Relaxed structures: La2IrSn4

Biaxial strain was applied to La2IrSn4 in the (010) plane. Positive strain is tensile. Indices refer to the conventional cell of the ordered crystal (Amm2). The atoms and the rest of the lattice relaxed, so that the only stress is the imposed one.

La2IrSn4 (Amm2), relaxed in PBEsol (GPAW):
{"group": "Amm2", "cell": {"a": 4.559, "b": 4.588, "c": 17.428}, "sites": [["Ir", "2a", 0, 0, 0.6876], ["La", "2a", 0, 0, 0.8944], ["La", "2b", 0.5, 0, 0.1065], ["Sn", "2a", 0, 0, 0.2612], ["Sn", "2a", 0, 0, 0.5407], ["Sn", "2b", 0.5, 0, 0.4322], ["Sn", "2b", 0.5, 0, 0.7615]]}

La2IrSn4 (Amm2), +1% biaxial strain in the (010) plane, relaxed in PBEsol (GPAW):
{"group": "Amm2", "cell": {"a": 4.605, "b": 4.548, "c": 17.602}, "sites": [["Ir", "2a", 0, 0, 0.313], ["La", "2a", 0, 0, 0.1064], ["La", "2b", 0.5, 0, 0.8932], ["Sn", "2a", 0, 0, 0.4589], ["Sn", "2a", 0, 0, 0.7387], ["Sn", "2b", 0.5, 0, 0.24], ["Sn", "2b", 0.5, 0, 0.5657]]}

La2IrSn4 (Amm2), +2% biaxial strain in the (010) plane, relaxed in PBEsol (GPAW):
{"group": "Amm2", "cell": {"a": 4.65, "b": 4.511, "c": 17.776}, "sites": [["Ir", "2a", 0, 0, 0.3138], ["La", "2a", 0, 0, 0.1071], ["La", "2b", 0.5, 0, 0.8929], ["Sn", "2a", 0, 0, 0.4585], ["Sn", "2a", 0, 0, 0.7387], ["Sn", "2b", 0.5, 0, 0.2415], ["Sn", "2b", 0.5, 0, 0.5636]]}

La2IrSn4 (Amm2), +3% biaxial strain in the (010) plane, relaxed in PBEsol (GPAW):
{"group": "Amm2", "cell": {"a": 4.696, "b": 4.474, "c": 17.951}, "sites": [["Ir", "2a", 0, 0, 0.3145], ["La", "2a", 0, 0, 0.1076], ["La", "2b", 0.5, 0, 0.8926], ["Sn", "2a", 0, 0, 0.4582], ["Sn", "2a", 0, 0, 0.7388], ["Sn", "2b", 0.5, 0, 0.2428], ["Sn", "2b", 0.5, 0, 0.5615]]}

La2IrSn4 (Amm2), +3% biaxial strain in the (010) plane, other dimensions held, relaxed in PBEsol (GPAW):
{"group": "Amm2", "cell": {"a": 4.696, "b": 4.588, "c": 17.951}, "sites": [["Ir", "2a", 0, 0, 0.3131], ["La", "2a", 0, 0, 0.108], ["La", "2b", 0.5, 0, 0.8927], ["Sn", "2a", 0, 0, 0.4573], ["Sn", "2a", 0, 0, 0.7401], ["Sn", "2b", 0.5, 0, 0.2427], ["Sn", "2b", 0.5, 0, 0.5621]]}
